Zr2PdAuCu2In2 (P-4m2)

Zr2PdAuCu2In2 was derived from Zr2PdNiCu2In2 (P-4m2) by replacing Ni by Au.

Method
We optimised the atoms and lattice with plane-wave r2SCAN in our DFT code, keeping the symmetry. For comparison we relaxed it with the hybrid HSE06 (our DFT code).

Computing times, on virtual CPUs of a shared AMD EPYC server
Method | k-points | One run
r2SCAN (our DFT code) | 9×9×6 | 2.1 min on 1 CPU
OFR2 (VASP) | 9×9×6 | not given
revTPSS (VASP) | 9×9×6 | not given
HSE06 (our DFT code) | 7×7×5 | 1.7 min on 6 CPUs
HSE12s (our DFT code) | 7×7×5 | 72 s on 6 CPUs
One run is the wall time to compute the 8-atom cell from scratch, at fixed geometry with those k-points, plus any analysis of its bands, orbitals and charges, which differs between methods.

The resistivity is only the part that phonons cause in a perfect, ordered crystal, by the Boltzmann equation with harmonic phonons and no thermal expansion. In tests, half of 74 compounds measured 1.1 to 2 times r2SCAN's value, or 1.2 to 2.1 times PBEsol's, in part from their defects. A quarter measured more, carbides often several times as much, and a few about a third less than was computed. Spin-orbit coupling is left out, and can matter with Au: in tests with Ta, W, Re, Ir and Pt, leaving it out put the resistivity 4 to 36% low. The mean over directions is the inverse of the mean conductivity, and is near a polycrystal's value. HSE06 tends to make a metal's bands too wide and its moments too large, so a GGA is often nearer to measurement.

Structure
The crystal is tetragonal (P-4m2). Its primitive cell in JSON:
{"lattice_angstrom": [[4.6102, 0.0, 0.0], [0.0, 4.6102, 0.0], [0.0, 0.0, 6.5976]], "species": ["Au", "Cu", "Cu", "Zr", "Zr", "Pd", "In", "In"], "fractional": [[0.0, 0.0, 0.0], [0.5, 0.5, 0.0], [0.0, 0.0, 0.5], [0.0, 0.5, 0.2541], [0.5, 0.0, 0.7459], [0.5, 0.5, 0.5], [0.0, 0.5, 0.743], [0.5, 0.0, 0.257]]}

Properties
Property | r2SCAN | HSE06
Formation energy (eV/atom) | −0.476 | −0.533
Volume per atom (Å³) | 17.53 | 17.58
Resistivity from phonons at 300 K (mean over directions), in μΩ cm | 20.9 | n/a

It has no band gap in r2SCAN. It has none in HSE06 or HSE12s either.

Stability
At 0 K, r2SCAN finds no imaginary vibration in a supercell of 144 atoms, though the machine-learned potential MACE-MPA-0 finds a vibration that is very soft or unstable.